Relaxed structures from a DFT study of Cu on Ti's site in TiO2 (P42/mnm)

They can include metastable forms and reference structures, such as a clean host or a free molecule. Learned potentials proposed many of the starting structures, and made any amorphous part.

A periodic cell (CuO52Ti25, charge -3), relaxed in r2SCAN:
78
Lattice="9.1927 0 -2.9531 0 4.5963 -8.8593 4.5963 9.1927 0" pbc="T T T"
Ti 11.534 11.513 -10.377
Ti 6.938 6.853 -10.349
O 10.088 8.282 -10.33
O 8.305 10.077 -10.347
O 10.1 12.899 -10.326
O 8.23 5.554 -10.21
Ti 4.601 4.609 -8.852
Ti 9.194 4.596 -8.931
O 1.429 6.018 -8.856
O 3.212 7.817 -8.855
Ti 4.609 9.168 -8.852
Ti 9.184 9.222 -8.864
O 5.998 10.594 -8.855
O 10.574 10.593 -8.855
O 7.8 12.39 -8.857
O 12.387 12.396 -8.852
O 5.955 6.019 -8.834
O 10.589 5.993 -8.846
O 7.776 7.829 -8.838
O 5.493 3.706 -7.393
O 3.684 5.489 -7.373
O 8.29 5.51 -7.37
Ti 2.264 6.87 -7.409
Ti 6.915 6.893 -7.388
O 5.496 8.3 -7.378
O 10.097 8.289 -7.381
O 3.707 10.107 -7.375
O 8.302 10.08 -7.373
O 12.885 10.102 -7.397
Ti 6.855 11.523 -7.374
Ti 11.501 11.476 -7.399
O 0.958 3.637 -7.255
O 3.238 3.179 -5.884
O 7.775 3.229 -5.935
Ti 4.602 4.581 -5.892
Ti 9.202 4.606 -5.936
O 5.995 5.993 -5.908
O 10.587 5.989 -5.916
O 3.207 7.801 -5.895
O 7.798 7.795 -5.902
Ti 4.588 9.184 -5.875
Ti 9.196 9.208 -5.919
O 6.018 10.561 -5.876
O 10.555 10.61 -5.928
O 12.834 10.151 -4.558
Ti 2.296 2.31 -4.414
Ti 6.94 2.264 -4.438
O 0.907 3.688 -4.416
O 5.491 3.708 -4.438
O 10.087 3.683 -4.437
O 3.696 5.5 -4.431
O 8.297 5.489 -4.433
Ti 2.303 6.894 -4.428
Ti 6.88 6.897 -4.426
Ti 11.528 6.913 -4.403
O 5.503 8.279 -4.441
O 10.109 8.3 -4.439
O 8.3 10.084 -4.418
O 1.406 1.393 -2.96
O 5.994 1.398 -2.956
O 3.219 3.196 -2.956
O 7.795 3.194 -2.957
Ti 9.184 4.615 -2.959
O 6.017 5.96 -2.973
O 10.581 5.971 -2.957
O 3.204 7.796 -2.966
O 7.839 7.77 -2.977
O 12.364 7.772 -2.957
Ti 9.19 9.177 -2.959
Ti 4.611 4.568 -2.946
Ti 4.606 9.188 -2.877
O 5.565 8.233 -1.601
O 3.692 0.89 -1.487
O 5.488 3.712 -1.464
O 3.706 5.508 -1.481
Ti 6.856 6.927 -1.462
Ti 2.26 2.277 -1.438
Cu 0 0.001 0

A periodic cell (CuO52Ti25, charge -1, atomic moments summing to 1.9 μB), relaxed in r2SCAN:
78
Lattice="9.1927 0 -2.9531 0 4.5963 -8.8593 4.5963 9.1927 0" pbc="T T T"
O 8.279 5.508 -10.303
Ti 6.917 6.874 -10.339
O 10.093 8.294 -10.335
O 8.299 10.089 -10.341
Ti 11.52 11.509 -10.35
O 10.095 12.892 -10.331
Cu 0.002 4.595 -8.858
Ti 4.603 4.599 -8.857
Ti 9.191 4.593 -8.902
O 1.396 5.99 -8.859
O 5.988 5.995 -8.854
O 10.591 5.996 -8.856
O 3.194 7.789 -8.859
O 7.795 7.801 -8.856
Ti 4.592 9.172 -8.851
Ti 9.198 9.212 -8.863
O 5.996 10.593 -8.861
O 10.589 10.595 -8.861
O 7.79 12.388 -8.86
O 12.391 12.391 -8.856
O 5.495 3.699 -7.386
O 3.697 5.493 -7.377
O 8.292 5.501 -7.38
Ti 2.276 6.873 -7.392
Ti 6.911 6.897 -7.391
O 5.495 8.295 -7.381
O 10.096 8.294 -7.383
O 3.7 10.092 -7.378
O 8.293 10.09 -7.381
O 12.886 10.094 -7.384
Ti 6.874 11.503 -7.385
Ti 11.498 11.475 -7.384
O 0.911 3.68 -7.349
O 3.206 3.193 -5.903
O 7.794 3.202 -5.915
Ti 4.606 4.592 -5.901
Ti 9.204 4.607 -5.927
O 5.999 5.996 -5.905
O 10.595 5.999 -5.905
O 3.199 7.79 -5.907
O 7.794 7.793 -5.907
Ti 4.588 9.185 -5.884
Ti 9.192 9.196 -5.911
O 6 10.588 -5.897
O 10.587 10.595 -5.909
O 12.883 10.108 -4.462
Ti 2.299 2.312 -4.427
Ti 6.921 2.285 -4.43
O 0.907 3.696 -4.428
O 5.5 3.699 -4.43
O 10.094 3.697 -4.433
O 3.698 5.494 -4.43
O 8.298 5.494 -4.43
Ti 2.303 6.894 -4.429
Ti 6.883 6.894 -4.423
Ti 11.517 6.913 -4.42
O 5.502 8.288 -4.431
O 10.096 8.296 -4.434
O 8.299 10.09 -4.427
O 1.402 1.397 -2.955
O 6.005 1.401 -2.952
O 3.204 3.194 -2.951
O 7.797 3.195 -2.951
Ti 9.202 4.613 -2.961
O 5.998 5.988 -2.956
O 10.599 6 -2.952
O 3.202 7.793 -2.956
O 7.805 7.793 -2.957
O 12.397 7.798 -2.952
Ti 9.188 9.187 -2.954
Ti 4.596 4.575 -2.946
Ti 4.607 9.193 -2.906
O 3.698 0.897 -1.481
Ti 2.274 2.279 -1.463
O 5.494 3.699 -1.47
O 3.699 5.495 -1.477
Ti 6.877 6.906 -1.471
O 5.514 8.28 -1.508

A periodic cell (CuO52Ti25, charge -2, atomic moments summing to 1 μB), relaxed in r2SCAN:
78
Lattice="9.1927 0 -2.9531 0 4.5963 -8.8593 4.5963 9.1927 0" pbc="T T T"
Ti 6.923 6.851 -10.363
Ti 11.515 11.502 -10.377
O 8.268 5.512 -10.293
O 10.089 8.287 -10.328
O 8.289 10.079 -10.338
O 10.087 12.883 -10.328
Ti 4.611 4.607 -8.854
Ti 9.193 4.588 -8.931
O 1.463 6.048 -8.858
O 5.98 5.999 -8.851
O 10.593 5.992 -8.854
O 3.223 7.824 -8.858
O 7.79 7.796 -8.854
Ti 9.195 9.209 -8.867
O 5.997 10.596 -8.856
O 7.798 12.391 -8.857
O 12.384 12.385 -8.857
Cu 4.596 13.782 -8.859
Ti 4.608 9.165 -8.846
O 10.574 10.58 -8.844
O 5.497 3.697 -7.386
O 3.7 5.496 -7.376
O 8.285 5.494 -7.383
Ti 2.273 6.869 -7.403
Ti 6.927 6.897 -7.393
O 5.503 8.297 -7.378
O 10.091 8.284 -7.38
O 3.703 10.093 -7.373
O 8.287 10.08 -7.376
O 12.89 10.096 -7.382
Ti 6.873 11.519 -7.385
Ti 11.503 11.472 -7.403
O 0.921 3.666 -7.336
O 3.215 3.192 -5.899
O 7.787 3.199 -5.917
Ti 4.609 4.586 -5.895
Ti 9.202 4.605 -5.933
O 5.993 5.993 -5.907
O 10.582 5.981 -5.92
O 3.209 7.802 -5.888
O 7.797 7.787 -5.904
Ti 4.583 9.185 -5.877
Ti 9.196 9.201 -5.918
O 6.004 10.583 -5.893
O 10.576 10.59 -5.914
O 12.87 10.114 -4.477
Ti 2.286 2.305 -4.429
Ti 6.927 2.272 -4.438
O 0.899 3.687 -4.43
O 5.503 3.7 -4.436
O 10.088 3.688 -4.438
O 3.7 5.496 -4.431
O 8.287 5.484 -4.432
Ti 2.308 6.894 -4.432
Ti 6.867 6.894 -4.434
Ti 11.514 6.903 -4.42
O 5.506 8.287 -4.429
O 10.089 8.286 -4.436
O 8.293 10.085 -4.426
O 1.407 1.397 -2.957
O 5.993 1.39 -2.955
O 3.216 3.2 -2.966
O 7.794 3.183 -2.956
Ti 9.183 4.613 -2.961
O 6.003 5.984 -2.957
O 10.567 5.957 -2.955
O 12.33 7.734 -2.956
O 3.198 7.789 -2.96
O 7.81 7.781 -2.959
Ti 9.173 9.172 -2.959
Ti 4.596 4.567 -2.941
Ti 4.611 9.195 -2.874
O 3.703 0.897 -1.482
O 5.502 3.702 -1.472
O 3.702 5.495 -1.484
Ti 6.859 6.91 -1.463
O 5.522 8.267 -1.518
Ti 2.277 2.293 -1.448

A periodic cell (CuO128Ti63, charge -3), relaxed in r2SCAN:
192
Lattice="-9.1927 -9.1927 0 9.1927 -9.1927 0 0 -9.1927 11.8124" pbc="T T T"
O 1.424 -16.959 0
O -1.399 -15.18 -0.001
Ti -0.006 -13.789 -0.001
O -3.194 -12.386 -0.001
O 1.399 -12.393 0
O -5.989 -10.592 0
O -1.399 -10.591 -0.001
O 3.198 -10.593 0
Ti -4.601 -9.198 0.002
Ti -0.001 -9.193 0
O -3.201 -7.794 0
O 1.396 -7.796 0
O 5.986 -7.795 -0.001
O -5.982 -5.981 0
O -1.401 -5.994 0
O 3.192 -6.001 0.001
Ti -4.598 -4.597 0
Ti 0.003 -4.599 0.001
Ti 4.595 -4.597 0
O -3.213 -3.213 0
O 1.397 -3.207 0
O -1.427 -1.428 0
Cu -0.001 0 -0.001
Ti 2.267 -16.112 1.439
Ti 6.92 -11.464 1.438
Ti -2.26 -16.125 1.473
O -3.706 -14.68 1.483
O 0.888 -14.685 1.482
O -5.487 -12.899 1.484
O -0.9 -12.883 1.474
O 3.692 -12.887 1.48
Ti -6.932 -11.456 1.476
Ti -2.299 -11.49 1.483
Ti 2.297 -11.491 1.481
O -3.691 -10.092 1.476
O 0.9 -10.094 1.475
O 5.491 -10.083 1.482
O -5.494 -8.303 1.483
O -0.902 -8.292 1.475
O 3.689 -8.295 1.474
Ti -2.3 -6.896 1.479
Ti 2.298 -6.896 1.486
O -3.695 -5.5 1.48
O 0.898 -5.503 1.475
O -0.892 -3.701 1.482
O -0.962 -17.426 1.604
O -8.232 -10.155 1.604
Ti 0 -18.389 2.877
Ti -4.595 -13.789 2.922
O -3.239 -16.968 2.983
O 1.4 -16.984 2.968
O 3.204 -15.18 2.966
O -1.419 -15.147 2.983
Ti -0.015 -13.794 2.957
Ti 4.595 -13.79 2.964
O -7.776 -12.432 2.983
O -3.193 -12.386 2.958
O 1.395 -12.39 2.951
O 5.984 -12.399 2.966
O -5.955 -10.611 2.983
O -1.397 -10.59 2.953
O 3.196 -10.59 2.952
O 7.789 -10.596 2.969
Ti -4.604 -9.205 2.958
Ti -0.002 -9.193 2.974
Ti 4.601 -9.18 2.955
O -3.199 -7.796 2.952
O 1.395 -7.797 2.954
O -1.398 -5.996 2.952
O 3.193 -6 2.959
Ti 0.011 -4.591 2.957
O 3.696 -17.489 4.431
Ti -2.297 -16.089 4.43
Ti 2.307 -16.075 4.399
O -3.698 -14.687 4.442
O 0.895 -14.687 4.43
O 5.497 -14.692 4.432
O -5.494 -12.891 4.442
O -0.895 -12.879 4.438
O 3.692 -12.887 4.432
O 8.294 -12.892 4.431
Ti -6.896 -11.49 4.431
Ti -2.293 -11.485 4.449
Ti 2.296 -11.49 4.428
Ti 6.879 -11.503 4.398
O -3.686 -10.087 4.438
O 0.901 -10.095 4.423
O 5.492 -10.09 4.43
O -0.904 -8.29 4.423
O 3.684 -8.3 4.438
Ti -2.299 -6.895 4.427
O 0.893 -5.508 4.438
O 0.909 -19.295 4.456
O -0.91 -17.477 4.456
Ti 2.293 -6.901 4.45
O -1.401 -19.785 5.904
Ti -0.001 -18.386 5.862
O -3.207 -16.986 5.914
O 1.398 -16.987 5.904
O 5.985 -16.985 5.897
O -5.995 -15.188 5.904
O -1.401 -15.18 5.915
O 3.195 -15.188 5.908
O 7.79 -15.18 5.898
Ti -4.596 -13.788 5.884
Ti -0.001 -13.79 5.906
Ti 4.594 -13.791 5.929
O -7.793 -12.4 5.914
O -3.198 -12.39 5.904
O 1.399 -12.399 5.897
O 5.993 -12.391 5.908
O -5.987 -10.594 5.915
O -1.4 -10.593 5.908
O 3.205 -10.594 5.898
Ti -4.598 -9.193 5.906
Ti -0.002 -9.193 5.95
Ti 4.595 -9.193 5.906
O 1.399 -7.794 5.908
Ti -0.001 -4.597 5.906
O -0.895 -22.071 7.375
Ti -2.295 -20.678 7.362
Ti 2.296 -20.684 7.385
O -3.687 -19.28 7.375
O 0.902 -19.289 7.389
O -5.495 -17.489 7.382
O -0.904 -17.484 7.389
O 3.684 -17.492 7.375
Ti -6.881 -16.076 7.413
Ti -2.299 -16.089 7.384
Ti 2.29 -16.094 7.363
Ti 6.894 -16.089 7.381
O -8.296 -14.688 7.382
O -3.694 -14.692 7.38
O 0.893 -14.701 7.375
O 5.492 -14.688 7.371
O -5.499 -12.887 7.38
O -0.898 -12.892 7.382
O 3.696 -12.892 7.371
Ti -2.309 -11.504 7.414
Ti 2.295 -11.49 7.382
O -3.699 -10.091 7.381
O 0.908 -10.102 7.356
O -0.911 -8.284 7.356
Ti 0 -18.386 8.839
O -7.791 -16.983 8.844
O 5.953 -16.968 8.829
O -5.986 -15.18 8.846
O 7.773 -15.148 8.829
Ti -4.597 -13.79 8.849
O -3.207 -12.399 8.846
O 1.417 -12.432 8.829
O -1.403 -10.596 8.844
O 3.237 -10.612 8.829
Ti -0.013 -22.988 8.855
O -3.196 -21.579 8.854
O 1.395 -21.583 8.86
O -1.398 -19.782 8.858
O 3.196 -19.783 8.861
Ti -4.604 -18.4 8.857
Ti 4.601 -18.375 8.855
O -3.199 -16.989 8.86
O 1.395 -16.989 8.859
O -1.397 -15.189 8.861
O 3.19 -15.193 8.854
Ti 0.012 -13.786 8.856
Ti 4.593 -13.79 8.89
Ti -0.001 -9.191 8.935
O 8.23 -17.424 10.208
O 0.96 -10.154 10.208
O 0.889 -23.878 10.33
O -0.9 -22.076 10.337
O 3.693 -22.08 10.332
Ti -2.3 -20.683 10.326
Ti 2.298 -20.683 10.333
O -3.691 -19.285 10.338
O 0.9 -19.287 10.337
O 5.492 -19.276 10.329
O -5.493 -17.497 10.331
O -0.902 -17.485 10.337
O 3.689 -17.487 10.337
Ti -2.3 -16.089 10.33
Ti 2.297 -16.089 10.329
Ti 6.93 -16.123 10.336
O -3.695 -14.692 10.332
O 0.898 -14.696 10.338
O 5.485 -14.68 10.328
O -0.89 -12.894 10.33
O 3.703 -12.899 10.329
Ti 2.258 -11.456 10.339
Ti -6.922 -16.115 10.374
Ti -2.27 -11.468 10.373
Ti 4.598 -18.381 11.81

A periodic cell (CuO128Ti63, charge -1, atomic moments summing to 1.9 μB), relaxed in r2SCAN:
192
Lattice="-9.1927 -9.1927 0 9.1927 -9.1927 0 0 -9.1927 11.8124" pbc="T T T"
O -1.397 -15.186 0.001
Ti 0.001 -13.79 0
O -3.196 -12.389 0
O 1.398 -12.392 0
O -5.993 -10.591 -0.001
O -1.397 -10.591 0
O 3.199 -10.591 0
Ti -4.598 -9.193 0
Ti 0 -9.194 0
Ti 4.598 -9.195 0
O -7.795 -7.796 -0.001
O -3.199 -7.796 0
O 1.397 -7.796 0
O 5.993 -7.796 0.001
O -6 -6.001 0
O -1.398 -5.995 0.001
O 3.196 -5.998 0.001
Ti -4.596 -4.597 0
Ti -0.001 -4.598 0
Ti 4.597 -4.598 0
O -3.192 -3.193 0.001
O 1.398 -3.2 -0.001
O -1.398 -1.398 0.001
Cu 0 -0.001 0
O -0.914 -17.472 1.507
Ti -2.276 -16.111 1.47
Ti 2.276 -16.109 1.465
O -3.696 -14.69 1.476
O 0.897 -14.689 1.478
O -5.496 -12.89 1.476
O -0.9 -12.889 1.475
O 3.696 -12.889 1.474
Ti -6.916 -11.471 1.468
Ti -2.299 -11.492 1.478
Ti 2.297 -11.491 1.479
Ti 6.916 -11.471 1.465
O -8.278 -10.108 1.507
O -3.695 -10.093 1.475
O 0.9 -10.094 1.477
O 5.495 -10.091 1.478
O -5.495 -8.296 1.477
O -0.9 -8.294 1.478
O 3.695 -8.294 1.476
Ti -2.298 -6.897 1.479
Ti 2.3 -6.895 1.479
O -3.696 -5.498 1.474
O 0.9 -5.498 1.476
O -0.897 -3.699 1.478
Ti 0.002 -18.387 2.906
O 3.199 -15.188 2.949
Ti -4.595 -13.79 2.938
O -3.203 -16.985 2.955
O 1.399 -16.987 2.956
O -1.4 -15.183 2.955
Ti -0.003 -13.792 2.952
Ti 4.596 -13.79 2.955
O -7.792 -12.396 2.954
O -3.196 -12.389 2.954
O 1.397 -12.391 2.953
O 5.994 -12.392 2.95
O -5.989 -10.594 2.954
O -1.397 -10.591 2.954
O 3.198 -10.591 2.953
O 7.795 -10.592 2.957
Ti -4.599 -9.196 2.952
Ti 0 -9.194 2.963
Ti 4.599 -9.191 2.952
O -3.198 -7.796 2.953
O 1.397 -7.796 2.954
O -1.397 -5.996 2.953
O 3.197 -5.998 2.955
Ti 0.002 -4.595 2.953
O 0.904 -19.288 4.426
O -0.902 -17.483 4.426
O 3.698 -17.487 4.429
Ti -2.294 -16.091 4.427
Ti 2.304 -16.082 4.418
O -3.696 -14.69 4.429
O 0.9 -14.688 4.429
O 5.496 -14.69 4.43
O -5.496 -12.89 4.429
O -0.899 -12.888 4.431
O 3.696 -12.89 4.431
O 8.293 -12.891 4.429
Ti -6.897 -11.489 4.426
Ti -2.296 -11.489 4.434
Ti 2.296 -11.49 4.43
Ti 6.889 -11.497 4.418
O -3.695 -10.092 4.43
O 0.898 -10.092 4.435
O 5.495 -10.093 4.429
O -0.899 -8.295 4.435
O 3.694 -8.295 4.431
Ti -2.296 -6.897 4.431
Ti 2.296 -6.898 4.435
O 0.899 -5.499 4.431
O -1.399 -19.786 5.902
Ti 0.001 -18.385 5.876
O -3.199 -16.987 5.906
O 1.4 -16.986 5.902
O -5.995 -15.189 5.907
O -1.398 -15.187 5.907
O 3.198 -15.189 5.906
Ti -4.596 -13.789 5.896
Ti 0 -13.79 5.906
Ti 4.596 -13.79 5.917
O -7.794 -12.393 5.906
O -3.197 -12.391 5.907
O 1.399 -12.393 5.906
O 5.995 -12.391 5.906
O -5.993 -10.592 5.906
O -1.4 -10.594 5.911
O 3.2 -10.592 5.906
Ti -4.596 -9.193 5.906
Ti -0.001 -9.194 5.938
Ti 4.597 -9.193 5.906
O -3.2 -7.795 5.906
O 1.399 -7.794 5.911
O -1.398 -5.994 5.907
Ti 0 -4.597 5.906
O -0.898 -22.081 7.382
Ti -2.296 -20.681 7.378
Ti 2.297 -20.683 7.382
O -3.694 -19.284 7.381
O 0.899 -19.285 7.378
O -5.494 -17.487 7.384
O -0.898 -17.487 7.378
O 3.695 -17.488 7.382
Ti -6.888 -16.083 7.394
Ti -2.297 -16.09 7.382
Ti 2.296 -16.09 7.379
Ti 6.898 -16.092 7.386
O -8.293 -14.688 7.383
O -3.696 -14.69 7.382
O 0.899 -14.692 7.382
O 5.496 -14.69 7.383
O -5.496 -12.89 7.382
O -0.899 -12.891 7.384
O 3.696 -12.89 7.383
Ti -2.303 -11.497 7.395
Ti 2.294 -11.488 7.386
O -3.698 -10.093 7.384
O 0.902 -10.097 7.387
O -0.903 -8.291 7.387
Ti 0.001 -18.386 8.85
Ti -0.002 -22.985 8.86
O -3.197 -21.582 8.858
O 1.397 -21.584 8.859
O -1.397 -19.783 8.859
O 3.199 -19.783 8.859
Ti -4.599 -18.389 8.861
Ti 4.6 -18.384 8.861
O -7.795 -16.988 8.856
O -3.198 -16.989 8.86
O 1.397 -16.989 8.859
O 5.99 -16.985 8.859
O -5.993 -15.188 8.863
O -1.397 -15.188 8.86
O 3.196 -15.19 8.859
O 7.792 -15.184 8.858
Ti -4.596 -13.79 8.858
Ti 0.003 -13.788 8.86
Ti 4.596 -13.79 8.875
O -3.198 -12.392 8.864
O 1.4 -12.397 8.857
O -1.399 -10.592 8.856
O 3.204 -10.594 8.857
Ti 0 -9.193 8.908
O 0.898 -23.881 10.335
O -0.9 -22.081 10.337
O 3.696 -22.082 10.339
Ti -2.3 -20.685 10.334
Ti 2.298 -20.683 10.334
O -3.695 -19.286 10.337
O 0.9 -19.286 10.335
O 5.495 -19.283 10.336
O -5.495 -17.489 10.334
O -0.9 -17.486 10.335
O 3.695 -17.486 10.338
O 8.278 -17.472 10.306
Ti -6.915 -16.108 10.348
Ti -2.297 -16.089 10.334
Ti 2.3 -16.087 10.335
Ti 6.916 -16.108 10.345
O -3.696 -14.69 10.339
O 0.9 -14.691 10.337
O 5.496 -14.69 10.336
O -0.897 -12.891 10.335
O 3.696 -12.89 10.337
Ti -2.276 -11.472 10.348
Ti 2.277 -11.472 10.342
O 0.914 -10.108 10.305

A periodic cell (CuO128Ti63, charge -2, atomic moments summing to 1 μB), relaxed in r2SCAN:
192
Lattice="-9.1927 -9.1927 0 9.1927 -9.1927 0 0 -9.1927 11.8124" pbc="T T T"
O -1.395 -15.186 -0.001
O 3.196 -10.591 -0.001
Ti -4.599 -9.193 -0.001
Ti -0.001 -9.194 -0.001
O 1.396 -7.797 -0.001
O -5.971 -5.972 -0.001
O 3.193 -6 -0.001
Ti -4.596 -4.597 -0.001
Ti -0.002 -4.599 0
Ti 4.596 -4.598 -0.001
O 1.394 -3.202 -0.001
O -1.462 -1.462 0
Cu 0 -0.001 -0.001
Ti 2.28 -16.103 1.445
Ti 6.905 -11.479 1.441
O -0.923 -17.465 1.519
Ti -2.264 -16.125 1.465
O -3.698 -14.689 1.475
O 0.899 -14.68 1.479
O -5.494 -12.893 1.476
O -0.9 -12.887 1.474
O 3.692 -12.887 1.482
Ti -6.924 -11.46 1.469
Ti -2.3 -11.492 1.478
Ti 2.299 -11.493 1.479
O -8.268 -10.12 1.522
O -3.694 -10.093 1.474
O 0.899 -10.093 1.477
O 5.484 -10.094 1.48
O -5.487 -8.294 1.48
O -0.9 -8.294 1.477
O 3.693 -8.295 1.474
Ti -2.3 -6.894 1.477
Ti 2.299 -6.896 1.48
O -3.694 -5.501 1.482
O 0.899 -5.501 1.475
O -0.901 -3.708 1.48
Ti 0.001 -18.392 2.878
Ti -4.593 -13.792 2.928
O -3.21 -16.984 2.957
O 1.402 -16.983 2.955
O -1.403 -15.177 2.957
O 3.205 -15.18 2.967
Ti -0.006 -13.794 2.952
Ti 4.594 -13.791 2.96
O -7.789 -12.405 2.958
O -3.194 -12.388 2.954
O 1.395 -12.389 2.953
O 5.984 -12.401 2.968
O -5.982 -10.598 2.958
O -1.398 -10.592 2.953
O 3.195 -10.59 2.954
O 7.788 -10.598 2.955
Ti -4.6 -9.196 2.952
Ti -0.001 -9.194 2.971
Ti 4.599 -9.19 2.952
O -3.196 -7.798 2.953
O 1.397 -7.796 2.953
O -1.396 -5.998 2.954
O 3.195 -6 2.955
Ti 0.003 -4.593 2.953
O 0.904 -19.291 4.431
O -0.904 -17.483 4.43
O 3.697 -17.489 4.429
Ti -2.292 -16.094 4.422
Ti 2.303 -16.081 4.405
O -3.695 -14.691 4.428
O 0.897 -14.688 4.428
O 5.497 -14.693 4.437
O -5.496 -12.89 4.428
O -0.898 -12.886 4.431
O 3.692 -12.888 4.437
O 8.294 -12.893 4.429
Ti -6.899 -11.489 4.424
Ti -2.296 -11.489 4.442
Ti 2.296 -11.491 4.432
Ti 6.885 -11.498 4.404
O -3.693 -10.091 4.431
O 0.9 -10.095 4.433
O 5.492 -10.092 4.428
O -0.902 -8.293 4.432
O 3.692 -8.297 4.431
Ti -2.297 -6.896 4.431
Ti 2.295 -6.899 4.443
O 0.897 -5.502 4.431
O -1.4 -19.786 5.901
Ti 0 -18.386 5.865
O -3.202 -16.989 5.904
O 1.398 -16.987 5.902
O 5.99 -16.988 5.905
O -5.995 -15.189 5.903
O -1.398 -15.186 5.905
O 3.196 -15.189 5.907
O 7.793 -15.185 5.905
Ti -4.595 -13.789 5.888
Ti 0 -13.79 5.905
Ti 4.594 -13.791 5.921
O -7.795 -12.395 5.904
O -3.197 -12.391 5.903
O 1.397 -12.395 5.905
O 5.993 -12.392 5.907
O -5.992 -10.592 5.905
O -1.399 -10.594 5.908
O 3.2 -10.592 5.906
Ti -4.597 -9.194 5.905
Ti -0.002 -9.194 5.946
Ti 4.596 -9.194 5.905
O 1.399 -7.795 5.909
Ti -0.001 -4.598 5.905
O -0.898 -22.079 7.379
Ti -2.297 -20.681 7.366
Ti 2.297 -20.683 7.378
O -3.693 -19.284 7.379
O 0.901 -19.288 7.378
O -5.494 -17.489 7.382
O -0.901 -17.486 7.378
O 3.692 -17.489 7.379
Ti -6.887 -16.082 7.404
Ti -2.298 -16.09 7.377
Ti 2.294 -16.092 7.367
Ti 6.897 -16.094 7.384
O -8.295 -14.688 7.381
O -3.693 -14.693 7.373
O 0.897 -14.694 7.379
O 5.494 -14.691 7.382
O -5.499 -12.887 7.373
O -0.898 -12.893 7.382
O 3.694 -12.89 7.382
Ti -2.303 -11.498 7.404
Ti 2.292 -11.485 7.385
O -3.699 -10.092 7.381
O 0.903 -10.097 7.38
O -0.906 -8.29 7.379
Ti 0 -18.387 8.84
O -5.985 -15.179 8.843
Ti -4.596 -13.789 8.85
O -3.206 -12.4 8.843
Ti -0.003 -22.985 8.857
O -3.196 -21.581 8.855
O 1.395 -21.582 8.856
O -1.398 -19.785 8.857
O 3.195 -19.782 8.856
Ti -4.602 -18.391 8.859
Ti 4.599 -18.384 8.858
O -7.789 -16.982 8.854
O -3.196 -16.991 8.856
O 1.397 -16.989 8.857
O 5.981 -16.983 8.851
O -1.396 -15.192 8.856
O 3.193 -15.193 8.856
O 7.788 -15.176 8.851
Ti 0.003 -13.789 8.858
Ti 4.593 -13.79 8.881
O 1.401 -12.404 8.852
O -1.404 -10.598 8.855
O 3.209 -10.597 8.852
Ti 0.002 -9.188 8.934
O 0.9 -23.872 10.33
O -0.9 -22.08 10.335
O 3.693 -22.079 10.328
Ti -2.301 -20.685 10.329
Ti 2.299 -20.686 10.332
O -3.694 -19.286 10.336
O 0.899 -19.286 10.333
O 5.486 -19.286 10.33
O -5.486 -17.487 10.33
O -0.9 -17.487 10.333
O 3.693 -17.487 10.336
O 8.267 -17.461 10.288
Ti -2.301 -16.088 10.33
Ti 2.298 -16.088 10.331
Ti 6.926 -16.118 10.338
O -3.693 -14.694 10.328
O 0.899 -14.694 10.336
O 5.493 -14.688 10.333
O -0.9 -12.901 10.331
O 3.696 -12.892 10.334
Ti 2.262 -11.462 10.341
O 0.922 -10.116 10.292
Ti -6.906 -16.098 10.367
Ti -2.282 -11.479 10.364
Ti 0 -22.982 11.811
O -3.195 -21.581 11.811
O 1.397 -21.583 11.811
O -5.992 -19.782 11.811
O -1.398 -19.784 11.811
Ti 4.597 -18.388 11.81
O -3.197 -16.989 11.811
O 5.991 -16.992 11.811
O -7.732 -16.926 11.81
O -1.398 -15.19 11.811
O -3.222 -12.416 11.811

A periodic cell (CuO52Ti25, charge -1, net moment 2 μB), relaxed in HSE06:
78
Lattice="9.1927 0 -2.9531 0 4.5963 -8.8593 4.5963 9.1927 0" pbc="T T T"
O 8.286 5.505 -10.299
Ti 6.924 6.869 -10.344
O 10.088 8.301 -10.334
O 8.307 10.085 -10.338
Ti 11.521 11.509 -10.348
O 10.087 12.898 -10.332
Cu 0.002 4.596 -8.859
Ti 4.606 4.6 -8.855
Ti 9.191 4.592 -8.908
O 1.411 6.005 -8.858
O 5.997 6.002 -8.854
O 10.599 6.002 -8.856
O 3.188 7.782 -8.86
O 7.789 7.792 -8.856
Ti 4.594 9.169 -8.853
Ti 9.198 9.213 -8.863
O 6.002 10.599 -8.858
O 10.597 10.6 -8.857
O 7.785 12.384 -8.859
O 12.385 12.383 -8.856
O 5.489 3.704 -7.384
O 3.704 5.487 -7.379
O 8.3 5.494 -7.378
Ti 2.277 6.875 -7.387
Ti 6.913 6.896 -7.389
O 5.488 8.299 -7.384
O 10.09 8.3 -7.382
O 3.707 10.085 -7.381
O 8.303 10.084 -7.382
O 12.894 10.087 -7.387
Ti 6.87 11.508 -7.385
Ti 11.499 11.474 -7.38
O 0.908 3.686 -7.344
O 3.199 3.189 -5.902
O 7.789 3.195 -5.913
Ti 4.606 4.593 -5.899
Ti 9.201 4.606 -5.925
O 6.004 6.001 -5.904
O 10.599 6.002 -5.908
O 3.194 7.787 -5.903
O 7.788 7.788 -5.907
Ti 4.591 9.185 -5.885
Ti 9.191 9.196 -5.912
O 6.005 10.594 -5.899
O 10.593 10.599 -5.91
O 12.885 10.103 -4.468
Ti 2.297 2.313 -4.432
Ti 6.925 2.28 -4.427
O 0.899 3.702 -4.425
O 5.49 3.705 -4.43
O 10.087 3.704 -4.43
O 3.704 5.489 -4.429
O 8.305 5.49 -4.428
Ti 2.303 6.894 -4.429
Ti 6.881 6.895 -4.424
Ti 11.517 6.911 -4.424
O 5.493 8.295 -4.433
O 10.089 8.302 -4.433
O 8.304 10.085 -4.427
O 1.408 1.405 -2.955
O 6.008 1.405 -2.952
O 3.196 3.189 -2.954
O 7.791 3.189 -2.954
Ti 9.2 4.615 -2.958
O 6.005 5.996 -2.955
O 10.605 6.007 -2.952
O 3.195 7.786 -2.956
O 7.796 7.787 -2.957
O 12.383 7.784 -2.954
Ti 9.185 9.186 -2.955
Ti 4.596 4.575 -2.946
Ti 4.606 9.194 -2.9
O 3.705 0.891 -1.48
Ti 2.273 2.279 -1.465
O 5.486 3.704 -1.473
O 3.705 5.488 -1.477
Ti 6.871 6.912 -1.467
O 5.507 8.283 -1.513
